Relaxed structures: Sc5RhAg4

In Sc5RhAg4, one Sc atom in 20 (next to 8 Ag) was replaced by Ti, Hf or Ta. All runs used one cell of 40 atoms, in which the atoms and the lattice relaxed.

Sc5RhAg4 (P4/mmm), relaxed in r2SCAN:
{"group": "P4/mmm", "cell": {"a": 3.335, "c": 17.274}, "sites": [["Ag", "2h", 0.5, 0.5, 0.1014], ["Ag", "2h", 0.5, 0.5, 0.3076], ["Rh", "1d", 0.5, 0.5, 0.5], ["Sc", "1a", 0, 0, 0], ["Sc", "2g", 0, 0, 0.2053], ["Sc", "2g", 0, 0, 0.4112]]}

Sc5RhAg4 (P4/mmm), relaxed in PBEsol:
{"group": "P4/mmm", "cell": {"a": 3.305, "c": 17.099}, "sites": [["Ag", "2h", 0.5, 0.5, 0.1017], ["Ag", "2h", 0.5, 0.5, 0.3075], ["Rh", "1d", 0.5, 0.5, 0.5], ["Sc", "1a", 0, 0, 0], ["Sc", "2g", 0, 0, 0.2053], ["Sc", "2g", 0, 0, 0.411]]}

Ti substituting for Sc (next to 8 Ag) in Sc5RhAg4 (P4/mmm), 1 in 20, spin-polarized, relaxed in r2SCAN:
{"group": "I4/mmm", "cell": {"a": 6.654, "c": 34.492}, "sites": [["Ag", "16m", 0.249, 0.249, 0.1533], ["Ag", "16m", 0.2497, 0.2497, 0.4495], ["Rh", "8f", 0.25, 0.25, 0.25], ["Sc", "2b", 0, 0, 0.5], ["Sc", "4c", 0, 0.5, 0], ["Sc", "4e", 0, 0, 0.1009], ["Sc", "4e", 0, 0, 0.2054], ["Sc", "4e", 0, 0, 0.2947], ["Sc", "4e", 0, 0, 0.3978], ["Sc", "8g", 0, 0.5, 0.1025], ["Sc", "8g", 0, 0.5, 0.2055], ["Ti", "2a", 0, 0, 0]]}

Ti substituting for Sc (next to 8 Ag) in Sc5RhAg4 (P4/mmm), 1 in 20, spin-polarized, relaxed in PBEsol:
{"group": "I4/mmm", "cell": {"a": 6.595, "c": 34.133}, "sites": [["Ag", "16m", 0.2427, 0.2427, 0.0498], ["Ag", "16m", 0.2474, 0.2474, 0.3467], ["Rh", "8f", 0.25, 0.25, 0.25], ["Sc", "2b", 0, 0, 0.5], ["Sc", "4c", 0, 0.5, 0], ["Sc", "4e", 0, 0, 0.103], ["Sc", "4e", 0, 0, 0.205], ["Sc", "4e", 0, 0, 0.2944], ["Sc", "4e", 0, 0, 0.3993], ["Sc", "8g", 0, 0.5, 0.1021], ["Sc", "8g", 0, 0.5, 0.2053], ["Ti", "2a", 0, 0, 0]]}

Hf substituting for Sc (next to 8 Ag) in Sc5RhAg4 (P4/mmm), 1 in 20, relaxed in r2SCAN:
{"group": "I4/mmm", "cell": {"a": 6.679, "c": 34.453}, "sites": [["Ag", "16m", 0.2459, 0.2459, 0.0503], ["Ag", "16m", 0.2488, 0.2488, 0.3462], ["Hf", "2a", 0, 0, 0], ["Rh", "8f", 0.25, 0.25, 0.25], ["Sc", "2b", 0, 0, 0.5], ["Sc", "4c", 0, 0.5, 0], ["Sc", "4e", 0, 0, 0.1032], ["Sc", "4e", 0, 0, 0.2055], ["Sc", "4e", 0, 0, 0.2944], ["Sc", "4e", 0, 0, 0.3982], ["Sc", "8g", 0, 0.5, 0.1025], ["Sc", "8g", 0, 0.5, 0.2055]]}

Hf substituting for Sc (next to 8 Ag) in Sc5RhAg4 (P4/mmm), 1 in 20, relaxed in PBEsol:
{"group": "I4/mmm", "cell": {"a": 6.614, "c": 34.159}, "sites": [["Ag", "16m", 0.2468, 0.2468, 0.0506], ["Ag", "16m", 0.249, 0.249, 0.3462], ["Hf", "2a", 0, 0, 0], ["Rh", "8f", 0.25, 0.25, 0.25], ["Sc", "2b", 0, 0, 0.5], ["Sc", "4c", 0, 0.5, 0], ["Sc", "4e", 0, 0, 0.1033], ["Sc", "4e", 0, 0, 0.2055], ["Sc", "4e", 0, 0, 0.2945], ["Sc", "4e", 0, 0, 0.398], ["Sc", "8g", 0, 0.5, 0.1026], ["Sc", "8g", 0, 0.5, 0.2055]]}

Ta substituting for Sc (next to 8 Ag) in Sc5RhAg4 (P4/mmm), 1 in 20, relaxed in r2SCAN:
{"group": "I4/mmm", "cell": {"a": 6.664, "c": 34.412}, "sites": [["Ag", "16m", 0.2399, 0.2399, 0.0496], ["Ag", "16m", 0.2472, 0.2472, 0.3466], ["Rh", "8f", 0.25, 0.25, 0.25], ["Sc", "2b", 0, 0, 0.5], ["Sc", "4c", 0, 0.5, 0], ["Sc", "4e", 0, 0, 0.1035], ["Sc", "4e", 0, 0, 0.2052], ["Sc", "4e", 0, 0, 0.2944], ["Sc", "4e", 0, 0, 0.3997], ["Sc", "8g", 0, 0.5, 0.1021], ["Sc", "8g", 0, 0.5, 0.2054], ["Ta", "2a", 0, 0, 0]]}

Ta substituting for Sc (next to 8 Ag) in Sc5RhAg4 (P4/mmm), 1 in 20, relaxed in PBEsol:
{"group": "I4/mmm", "cell": {"a": 6.606, "c": 34.053}, "sites": [["Ag", "16m", 0.2414, 0.2414, 0.0499], ["Ag", "16m", 0.2475, 0.2475, 0.3467], ["Rh", "8f", 0.25, 0.25, 0.25], ["Sc", "2b", 0, 0, 0.5], ["Sc", "4c", 0, 0.5, 0], ["Sc", "4e", 0, 0, 0.1032], ["Sc", "4e", 0, 0, 0.2051], ["Sc", "4e", 0, 0, 0.2945], ["Sc", "4e", 0, 0, 0.3995], ["Sc", "8g", 0, 0.5, 0.1021], ["Sc", "8g", 0, 0.5, 0.2053], ["Ta", "2a", 0, 0, 0]]}
